Relaxed structures: PbSiCSn

Shear strain was applied to PbSiCSn between [1-100] and [0001]. The strain is the decrease of the right angle between them, in hundredths of a radian. Indices refer to the conventional cell of the ordered crystal (R3m). Only the atoms relaxed in the strained cells.

PbSiCSn (R3m), unstable to distortion according to a learned potential, relaxed in r2SCAN+rVV10 (our DFT code):
{"group": "R3m", "cell": {"a": 3.176, "c": 27.318}, "sites": [["C", "3a", 0, 0, 0.0067], ["Pb", "3a", 0, 0, 0.4618], ["Si", "3a", 0, 0, 0.3588], ["Sn", "3a", 0, 0, 0.9227]]}

PbSiCSn (R3m), unstable to distortion according to a learned potential, relaxed in rVV10 (our DFT code):
{"group": "R3m", "cell": {"a": 3.228, "c": 27.77}, "sites": [["C", "3a", 0, 0, 0.0073], ["Pb", "3a", 0, 0, 0.4623], ["Si", "3a", 0, 0, 0.3584], ["Sn", "3a", 0, 0, 0.922]]}

PbSiCSn (R3m), unstable to distortion according to a learned potential, relaxed in LDA (CP2K):
{"group": "R3m", "cell": {"a": 3.14, "c": 26.364}, "sites": [["C", "3a", 0, 0, 0.0069], ["Pb", "3a", 0, 0, 0.464], ["Si", "3a", 0, 0, 0.359], ["Sn", "3a", 0, 0, 0.9202]]}

PbSiCSn (R3m), +0.75% shear strain between [1-100] and [0001], relaxed in r2SCAN+rVV10 (our DFT code):
{"group": "Cm", "cell": {"a": 5.502, "b": 3.176, "c": 9.275, "beta": 100.97}, "sites": [["C", "2a", 0.4926, 0.5, 0.9799], ["Pb", "2a", 0.0428, 0.5, 0.6146], ["Si", "2a", 0.1412, 0.5, 0.9235], ["Sn", "2a", 0.0734, 0, 0.232]]}

PbSiCSn (R3m), +0.75% shear strain between [1-100] and [0001], relaxed in rVV10 (our DFT code):
{"group": "Cm", "cell": {"a": 5.591, "b": 3.228, "c": 9.429, "beta": 100.97}, "sites": [["C", "2a", 0.4922, 0.5, 0.9782], ["Pb", "2a", 0.0419, 0.5, 0.613], ["Si", "2a", 0.1416, 0.5, 0.9247], ["Sn", "2a", 0.0743, 0, 0.2341]]}

PbSiCSn (R3m), +0.75% shear strain between [1-100] and [0001], relaxed in LDA (CP2K):
{"group": "Cm", "cell": {"a": 5.44, "b": 3.141, "c": 8.961, "beta": 101.24}, "sites": [["C", "2a", 0.4923, 0.5, 0.9794], ["Pb", "2a", 0.041, 0.5, 0.608], ["Si", "2a", 0.1409, 0.5, 0.9231], ["Sn", "2a", 0.0757, 0, 0.2395]]}

PbSiCSn (R3m), +1.5% shear strain between [1-100] and [0001], relaxed in r2SCAN+rVV10 (our DFT code):
{"group": "Cm", "cell": {"a": 5.502, "b": 3.176, "c": 9.261, "beta": 100.56}, "sites": [["C", "2a", 0.492, 0.5, 0.9799], ["Pb", "2a", 0.0472, 0.5, 0.6145], ["Si", "2a", 0.1412, 0.5, 0.9235], ["Sn", "2a", 0.0696, 0, 0.232]]}

PbSiCSn (R3m), +1.5% shear strain between [1-100] and [0001], relaxed in rVV10 (our DFT code):
{"group": "Cm", "cell": {"a": 5.591, "b": 3.228, "c": 9.415, "beta": 100.56}, "sites": [["C", "2a", 0.4917, 0.5, 0.9782], ["Pb", "2a", 0.046, 0.5, 0.613], ["Si", "2a", 0.1417, 0.5, 0.9247], ["Sn", "2a", 0.0707, 0, 0.2341]]}

PbSiCSn (R3m), +1.5% shear strain between [1-100] and [0001], relaxed in LDA (CP2K):
{"group": "Cm", "cell": {"a": 5.44, "b": 3.141, "c": 8.948, "beta": 100.83}, "sites": [["C", "2a", 0.4916, 0.5, 0.9794], ["Pb", "2a", 0.0458, 0.5, 0.608], ["Si", "2a", 0.1408, 0.5, 0.9231], ["Sn", "2a", 0.0718, 0, 0.2395]]}

PbSiCSn (R3m), +2.25% shear strain between [1-100] and [0001], relaxed in r2SCAN+rVV10 (our DFT code):
{"group": "Cm", "cell": {"a": 5.502, "b": 3.176, "c": 9.248, "beta": 100.15}, "sites": [["C", "2a", 0.4914, 0.5, 0.9799], ["Pb", "2a", 0.0515, 0.5, 0.6145], ["Si", "2a", 0.1413, 0.5, 0.9235], ["Sn", "2a", 0.0658, 0, 0.2321]]}

PbSiCSn (R3m), +2.25% shear strain between [1-100] and [0001], relaxed in rVV10 (our DFT code):
{"group": "Cm", "cell": {"a": 5.591, "b": 3.228, "c": 9.402, "beta": 100.14}, "sites": [["C", "2a", 0.4911, 0.5, 0.9783], ["Pb", "2a", 0.05, 0.5, 0.613], ["Si", "2a", 0.1418, 0.5, 0.9247], ["Sn", "2a", 0.067, 0, 0.2341]]}

PbSiCSn (R3m), +2.25% shear strain between [1-100] and [0001], relaxed in LDA (CP2K):
{"group": "Cm", "cell": {"a": 5.44, "b": 3.141, "c": 8.935, "beta": 100.42}, "sites": [["C", "2a", 0.4909, 0.5, 0.9794], ["Pb", "2a", 0.0503, 0.5, 0.6079], ["Si", "2a", 0.1408, 0.5, 0.9231], ["Sn", "2a", 0.0679, 0, 0.2395]]}
